Relaxed structures: In2GaN3

In In2GaN3, every N atom was replaced by P, As or Sb. Each began in the structure of In2GaN3, and the atoms and the lattice relaxed within its symmetry.

In2GaN3 (P3m1), relaxed in revTPSS (VASP):
{"group": "P3m1", "cell": {"a": 3.431, "c": 8.482}, "sites": [["Ga", "1a", 0, 0, 0.0025], ["In", "1b", "1/3", "2/3", 0.3254], ["In", "1c", "2/3", "1/3", 0.6769], ["N", "1a", 0, 0, 0.2303], ["N", "1b", "1/3", "2/3", 0.5798], ["N", "1c", "2/3", "1/3", 0.9351]]}

In2GaP3 (P3m1), relaxed in revTPSS (VASP):
{"group": "P3m1", "cell": {"a": 4.073, "c": 10.025}, "sites": [["Ga", "1a", 0, 0, 0.0007], ["In", "1b", "1/3", "2/3", 0.3275], ["In", "1c", "2/3", "1/3", 0.6743], ["P", "1a", 0, 0, 0.2358], ["P", "1b", "1/3", "2/3", 0.5817], ["P", "1c", "2/3", "1/3", 0.9301]]}

In2GaAs3 (P3m1), relaxed in revTPSS (VASP):
{"group": "P3m1", "cell": {"a": 4.22, "c": 10.382}, "sites": [["As", "1a", 0, 0, 0.2367], ["As", "1b", "1/3", "2/3", 0.5819], ["As", "1c", "2/3", "1/3", 0.9293], ["Ga", "1a", 0, 0, 0.0004], ["In", "1b", "1/3", "2/3", 0.3279], ["In", "1c", "2/3", "1/3", 0.6739]]}

In2GaSb3 (P3m1), relaxed in revTPSS (VASP):
{"group": "P3m1", "cell": {"a": 4.529, "c": 11.13}, "sites": [["Ga", "1a", 0, 0, 0.9997], ["In", "1b", "1/3", "2/3", 0.3286], ["In", "1c", "2/3", "1/3", 0.6733], ["Sb", "1a", 0, 0, 0.2382], ["Sb", "1b", "1/3", "2/3", 0.5823], ["Sb", "1c", "2/3", "1/3", 0.928]]}
